InNbP2Br2 (P2/m)

The starting structure is that of HfSe2 (P-3m1), with Hf replaced by equal parts of In and Nb and Se replaced by equal parts of P and Br in one ordered arrangement.

Structure relaxed by PBE+D3(BJ) in the program VASP.

Computing times, on virtual CPUs of a shared server
Method | k-points | One run
PBE+D3(BJ) (VASP) | 6×10×5 | 2.9 min on 1 CPU
r2SCAN+rVV10 (VASP) | 6×10×5 | 5.7 min on 2 CPUs
One run is the wall time to compute the 6-atom cell from scratch, at fixed geometry with those k-points, plus any analysis of its bands, orbitals and charges, which differs between methods.

A machine-learned potential finds that this structure, once disturbed, distorts and gains at least 28 meV per atom. The density of states is a broadened average over interpolated bands, and can be 20% or more from the value at the Fermi level itself. The orbitals' densities at the program's own Fermi level add up to more than the PBE+D3(BJ) density of states. Two such values in three are over 10% too low, and some by half. The formation energy's elemental references include the Br2 molecule and orthorhombic P.

The crystal is monoclinic (P2/m). Its primitive cell in fractional coordinates:
a, b, c = 6.069, 3.513, 6.901 Å; α, β, γ = 90°, 82.87°, 90°
P 0.7808 0 0.7233
P 0.2192 0 0.2767
Br 0.2935 0.5 0.8289
Br 0.7065 0.5 0.1711
Nb 0 0 0
In 0 0.5 0.5

Method | Formation energy (eV/atom) | Volume per atom (Å³) | Density of states at E_F (states/eV per atom)
PBE+D3(BJ) | −0.206 | 24.33 | 0.49

It has no band gap in PBE+D3(BJ), and the states at the Fermi level are mainly P p and Nb d. With 8×14×7 k-points in place of 6×10×5, PBE+D3(BJ) gives a density of states at E_F of 0.56 states/eV per atom. Local-orbital vdW-DF-C09 in the program SIESTA disagrees on the formation energy, giving −0.336 eV/atom.